Relaxed structures: Sr4CaO5

Films of Sr4CaO5 with (001) faces were cut to different thicknesses. Each has the bulk's composition, and bare surfaces. The in-plane lattice was held at the bulk's, and all atoms relaxed.

Sr4CaO5 (I4/m), relaxed in r2SCAN+D3(BJ):
{"group": "I4/m", "cell": {"a": 8.012, "c": 5.08}, "sites": [["Ca", "2a", 0, 0, 0], ["O", "2b", 0, 0, 0.5], ["O", "8h", 0.0952, 0.2898, 0], ["Sr", "8h", 0.1002, 0.2979, 0.5]]}

The (001) surface of Sr4CaO5 (I4/m), 5.1 Å film, relaxed in HSE06:
20
Lattice="8.0373 0 0 0 8.0373 0 0 0 15.5326" pbc="T T F"
Sr 5.613 0.845 6.486
Sr 0.845 2.424 6.486
Sr 7.193 5.613 6.486
Sr 2.424 7.193 6.486
O 0 0 6.561
O 3.244 1.683 6.619
O 6.355 3.244 6.619
O 1.683 4.794 6.619
O 4.794 6.355 6.619
Ca 4.019 4.019 6.694
Ca 0 0 8.838
O 5.701 0.775 8.913
O 0.775 2.336 8.913
O 7.262 5.701 8.913
O 2.336 7.262 8.913
Sr 3.174 1.594 9.047
Sr 6.443 3.174 9.047
O 4.019 4.019 8.971
Sr 1.594 4.863 9.047
Sr 4.863 6.443 9.047

The (001) surface of Sr4CaO5 (I4/m), 5.1 Å film, relaxed in PBEsol:
20
Lattice="7.9885 0 0 0 7.9885 0 0 0 15.5326" pbc="T T F"
Sr 5.578 0.837 6.491
Sr 0.837 2.41 6.491
Sr 7.152 5.578 6.491
Sr 2.41 7.152 6.491
O 0 0 6.577
O 3.223 1.672 6.637
O 6.316 3.223 6.637
O 1.672 4.766 6.637
O 4.766 6.316 6.637
Ca 3.994 3.994 6.703
Ca 0 0 8.83
O 5.667 0.772 8.895
O 0.772 2.322 8.895
O 7.217 5.667 8.895
O 2.322 7.217 8.895
Sr 3.157 1.584 9.042
Sr 6.404 3.157 9.042
O 3.994 3.994 8.956
Sr 1.584 4.831 9.042
Sr 4.831 6.404 9.042

The (001) surface of Sr4CaO5 (I4/m), 5.1 Å film, relaxed in r2SCAN:
20
Lattice="8.0442 0 0 0 8.0442 0 0 0 15.5326" pbc="T T F"
Sr 5.617 0.842 6.479
Sr 0.842 2.427 6.479
Sr 7.202 5.617 6.479
Sr 2.427 7.202 6.479
O 0 0 6.567
O 3.247 1.685 6.622
O 6.359 3.247 6.622
O 1.685 4.798 6.622
O 4.798 6.359 6.622
Ca 4.022 4.022 6.692
Ca 0 0 8.84
O 5.707 0.776 8.91
O 0.776 2.337 8.91
O 7.269 5.707 8.91
O 2.337 7.269 8.91
O 4.022 4.022 8.966
Sr 3.18 1.595 9.053
Sr 6.449 3.18 9.053
Sr 1.595 4.864 9.053
Sr 4.864 6.449 9.053

The (001) surface of Sr4CaO5 (I4/m), 5.1 Å film, relaxed in r2SCAN+D3(BJ):
20
Lattice="8.012 0 0 0 8.012 0 0 0 15.5326" pbc="T T F"
Sr 5.595 0.837 6.477
Sr 0.837 2.417 6.477
Sr 7.175 5.595 6.477
Sr 2.417 7.175 6.477
O 0 0 6.565
O 3.233 1.678 6.621
O 6.334 3.233 6.621
O 1.678 4.779 6.621
O 4.779 6.334 6.621
Ca 4.006 4.006 6.691
Ca 0 0 8.842
O 5.684 0.773 8.911
O 0.773 2.328 8.911
O 7.239 5.684 8.911
O 2.328 7.239 8.911
O 4.006 4.006 8.967
Sr 3.169 1.589 9.056
Sr 6.423 3.169 9.056
Sr 1.589 4.842 9.056
Sr 4.842 6.423 9.056

The (001) surface of Sr4CaO5 (I4/m), 7.6 Å film, relaxed in HSE06:
30
Lattice="8.0373 0 0 0 8.0373 0 0 0 18.0652" pbc="T T F"
Sr 5.629 0.84 6.498
O 3.249 1.684 6.548
Sr 0.84 2.408 6.498
O 6.353 3.249 6.548
O 1.684 4.789 6.548
Sr 7.197 5.629 6.498
O 4.789 6.353 6.548
Sr 2.408 7.197 6.498
O 0 0 6.624
Ca 4.019 4.019 6.634
Ca 0 0 9.033
O 5.683 0.784 9.033
Sr 3.201 1.599 9.033
O 0.784 2.354 9.033
Sr 6.438 3.201 9.033
O 4.019 4.019 9.033
Sr 1.599 4.836 9.033
O 7.253 5.683 9.033
Sr 4.836 6.438 9.033
O 2.354 7.253 9.033
O 0 0 11.441
Ca 4.019 4.019 11.431
O 3.249 1.684 11.517
O 6.353 3.249 11.517
O 1.684 4.789 11.517
O 4.789 6.353 11.517
Sr 5.629 0.84 11.567
Sr 0.84 2.408 11.567
Sr 7.197 5.629 11.567
Sr 2.408 7.197 11.567

The (001) surface of Sr4CaO5 (I4/m), 7.6 Å film, relaxed in PBEsol:
30
Lattice="7.9885 0 0 0 7.9885 0 0 0 18.0652" pbc="T T F"
Sr 5.595 0.832 6.513
Sr 0.832 2.394 6.513
Sr 7.156 5.595 6.513
Sr 2.394 7.156 6.513
O 3.228 1.675 6.568
O 6.314 3.228 6.568
O 1.675 4.761 6.568
O 4.761 6.314 6.568
O 0 0 6.651
Ca 3.994 3.994 6.65
Ca 0 0 9.033
O 5.649 0.78 9.033
Sr 3.183 1.59 9.033
O 0.78 2.34 9.033
Sr 6.399 3.183 9.033
O 3.994 3.994 9.033
Sr 1.59 4.805 9.033
O 7.208 5.649 9.033
Sr 4.805 6.399 9.033
O 2.34 7.208 9.033
O 0 0 11.415
Ca 3.994 3.994 11.415
O 3.228 1.675 11.497
O 6.314 3.228 11.497
O 1.675 4.761 11.497
O 4.761 6.314 11.497
Sr 5.595 0.832 11.553
Sr 0.832 2.394 11.553
Sr 7.156 5.595 11.553
Sr 2.394 7.156 11.553

The (001) surface of Sr4CaO5 (I4/m), 7.6 Å film, relaxed in r2SCAN:
30
Lattice="8.0442 0 0 0 8.0442 0 0 0 18.0652" pbc="T T F"
Sr 5.634 0.837 6.492
O 3.251 1.688 6.549
Sr 0.837 2.411 6.492
O 6.356 3.251 6.549
O 1.688 4.793 6.549
Sr 7.207 5.634 6.492
O 4.793 6.356 6.549
Sr 2.411 7.207 6.492
O 0 0 6.631
Ca 4.022 4.022 6.632
Ca 0 0 9.033
O 5.69 0.784 9.033
Sr 3.205 1.601 9.033
O 0.784 2.354 9.033
Sr 6.443 3.205 9.033
O 4.022 4.022 9.033
Sr 1.601 4.84 9.033
O 7.261 5.69 9.033
Sr 4.84 6.443 9.033
O 2.354 7.261 9.033
O 0 0 11.434
Ca 4.022 4.022 11.433
O 3.251 1.688 11.516
O 6.356 3.251 11.516
O 1.688 4.793 11.516
O 4.793 6.356 11.516
Sr 5.634 0.837 11.573
Sr 0.837 2.411 11.573
Sr 7.207 5.634 11.573
Sr 2.411 7.207 11.573

The (001) surface of Sr4CaO5 (I4/m), 7.6 Å film, relaxed in r2SCAN+D3(BJ):
30
Lattice="8.012 0 0 0 8.012 0 0 0 18.0652" pbc="T T F"
Sr 5.611 0.831 6.492
O 3.238 1.681 6.549
Sr 0.831 2.401 6.492
O 6.331 3.238 6.549
O 1.681 4.774 6.549
Sr 7.181 5.611 6.492
O 4.774 6.331 6.549
Sr 2.401 7.181 6.492
O 0 0 6.632
Ca 4.006 4.006 6.633
Ca 0 0 9.033
O 5.668 0.78 9.033
Sr 3.193 1.594 9.033
O 0.78 2.344 9.033
Sr 6.418 3.193 9.033
O 4.006 4.006 9.033
Sr 1.594 4.819 9.033
O 7.232 5.668 9.033
Sr 4.819 6.418 9.033
O 2.344 7.232 9.033
O 0 0 11.433
Ca 4.006 4.006 11.433
O 3.238 1.681 11.516
O 6.331 3.238 11.516
O 1.681 4.774 11.516
O 4.774 6.331 11.516
Sr 5.611 0.831 11.573
Sr 0.831 2.401 11.573
Sr 7.181 5.611 11.573
Sr 2.401 7.181 11.573

The (001) surface of Sr4CaO5 (I4/m), 10.1 Å film, relaxed in HSE06:
40
Lattice="8.0373 0 0 0 8.0373 0 0 0 20.5978" pbc="T T F"
Sr 5.625 0.839 6.485
Sr 0.839 2.413 6.485
Sr 7.198 5.625 6.485
Sr 2.413 7.198 6.485
O 0 0 6.605
O 3.249 1.689 6.559
O 6.348 3.249 6.559
Ca 4.019 4.019 6.636
O 1.689 4.788 6.559
O 4.788 6.348 6.559
Ca 0 0 8.969
O 5.691 0.776 8.98
Sr 3.204 1.615 9.035
O 0.776 2.347 8.98
Sr 6.422 3.204 9.035
O 4.019 4.019 9.026
Sr 1.615 4.833 9.035
O 7.262 5.691 8.98
Sr 4.833 6.422 9.035
O 2.347 7.262 8.98
O 0 0 11.572
Sr 5.634 0.815 11.563
O 3.243 1.672 11.617
Sr 0.815 2.403 11.563
O 6.365 3.243 11.617
Ca 4.019 4.019 11.628
O 1.672 4.794 11.617
Sr 7.223 5.634 11.563
O 4.794 6.365 11.617
Sr 2.403 7.223 11.563
Ca 0 0 13.962
O 5.708 0.769 14.038
O 0.769 2.33 14.038
O 4.019 4.019 13.992
O 7.268 5.708 14.038
O 2.33 7.268 14.038
Sr 3.18 1.606 14.112
Sr 6.431 3.18 14.112
Sr 1.606 4.858 14.112
Sr 4.858 6.431 14.112

The (001) surface of Sr4CaO5 (I4/m), 10.1 Å film, relaxed in PBEsol:
40
Lattice="7.9885 0 0 0 7.9885 0 0 0 20.5978" pbc="T T F"
Sr 5.59 0.831 6.507
Sr 0.831 2.398 6.507
Sr 7.157 5.59 6.507
Sr 2.398 7.157 6.507
O 0 0 6.64
O 3.228 1.679 6.591
O 6.309 3.228 6.591
O 1.679 4.76 6.591
O 4.76 6.309 6.591
Ca 3.994 3.994 6.663
Ca 0 0 8.976
O 5.657 0.772 8.983
Sr 3.186 1.605 9.045
O 0.772 2.331 8.983
Sr 6.384 3.186 9.045
O 3.994 3.994 9.032
Sr 1.605 4.802 9.045
O 7.217 5.657 8.983
Sr 4.802 6.384 9.045
O 2.331 7.217 8.983
O 0 0 11.565
Sr 5.599 0.808 11.553
O 3.223 1.663 11.614
Sr 0.808 2.389 11.553
O 6.326 3.223 11.614
Ca 3.994 3.994 11.622
O 1.663 4.766 11.614
Sr 7.18 5.599 11.553
O 4.766 6.326 11.614
Sr 2.389 7.18 11.553
Ca 0 0 13.934
O 5.674 0.766 14.007
O 0.766 2.315 14.007
O 3.994 3.994 13.958
O 7.223 5.674 14.007
O 2.315 7.223 14.007
Sr 3.163 1.596 14.091
Sr 6.393 3.163 14.091
Sr 1.596 4.825 14.091
Sr 4.825 6.393 14.091

The (001) surface of Sr4CaO5 (I4/m), 10.1 Å film, relaxed in r2SCAN:
40
Lattice="8.0442 0 0 0 8.0442 0 0 0 20.5978" pbc="T T F"
Sr 5.629 0.836 6.477
Sr 0.836 2.415 6.477
Sr 7.208 5.629 6.477
Sr 2.415 7.208 6.477
O 0 0 6.611
O 3.252 1.692 6.559
O 6.352 3.252 6.559
Ca 4.022 4.022 6.634
O 1.692 4.792 6.559
O 4.792 6.352 6.559
Ca 0 0 8.968
O 5.698 0.775 8.979
Sr 3.208 1.616 9.036
O 0.775 2.346 8.979
Sr 6.428 3.208 9.036
O 4.022 4.022 9.023
Sr 1.616 4.836 9.036
O 7.269 5.698 8.979
Sr 4.836 6.428 9.036
O 2.346 7.269 8.979
O 0 0 11.575
Sr 5.639 0.814 11.562
O 3.247 1.676 11.619
Sr 0.814 2.406 11.562
O 6.368 3.247 11.619
Ca 4.022 4.022 11.629
O 1.676 4.797 11.619
Sr 7.23 5.639 11.562
O 4.797 6.368 11.619
Sr 2.406 7.23 11.562
Ca 0 0 13.964
O 5.714 0.77 14.039
O 0.77 2.33 14.039
O 4.022 4.022 13.987
O 7.274 5.714 14.039
O 2.33 7.274 14.039
Sr 3.186 1.607 14.12
Sr 6.437 3.186 14.12
Sr 1.607 4.858 14.12
Sr 4.858 6.437 14.12

The (001) surface of Sr4CaO5 (I4/m), 10.1 Å film, relaxed in r2SCAN+D3(BJ):
40
Lattice="8.012 0 0 0 8.012 0 0 0 20.5978" pbc="T T F"
Sr 5.606 0.829 6.482
Sr 0.829 2.406 6.482
Sr 7.183 5.606 6.482
Sr 2.406 7.183 6.482
O 0 0 6.616
O 3.239 1.685 6.565
O 6.327 3.239 6.565
Ca 4.006 4.006 6.64
O 1.685 4.773 6.565
O 4.773 6.327 6.565
Ca 0 0 8.976
O 5.676 0.772 8.982
Sr 3.196 1.609 9.04
O 0.772 2.336 8.982
Sr 6.403 3.196 9.04
O 4.006 4.006 9.032
Sr 1.609 4.816 9.04
O 7.24 5.676 8.982
Sr 4.816 6.403 9.04
O 2.336 7.24 8.982
O 0 0 11.566
Sr 5.615 0.81 11.558
O 3.234 1.67 11.616
Sr 0.81 2.397 11.558
O 6.342 3.234 11.616
Ca 4.006 4.006 11.622
O 1.67 4.778 11.616
Sr 7.202 5.615 11.558
O 4.778 6.342 11.616
Sr 2.397 7.202 11.558
Ca 0 0 13.958
O 5.691 0.767 14.033
O 0.767 2.321 14.033
O 4.006 4.006 13.981
O 7.244 5.691 14.033
O 2.321 7.244 14.033
Sr 3.177 1.6 14.116
Sr 6.412 3.177 14.116
Sr 1.6 4.835 14.116
Sr 4.835 6.412 14.116
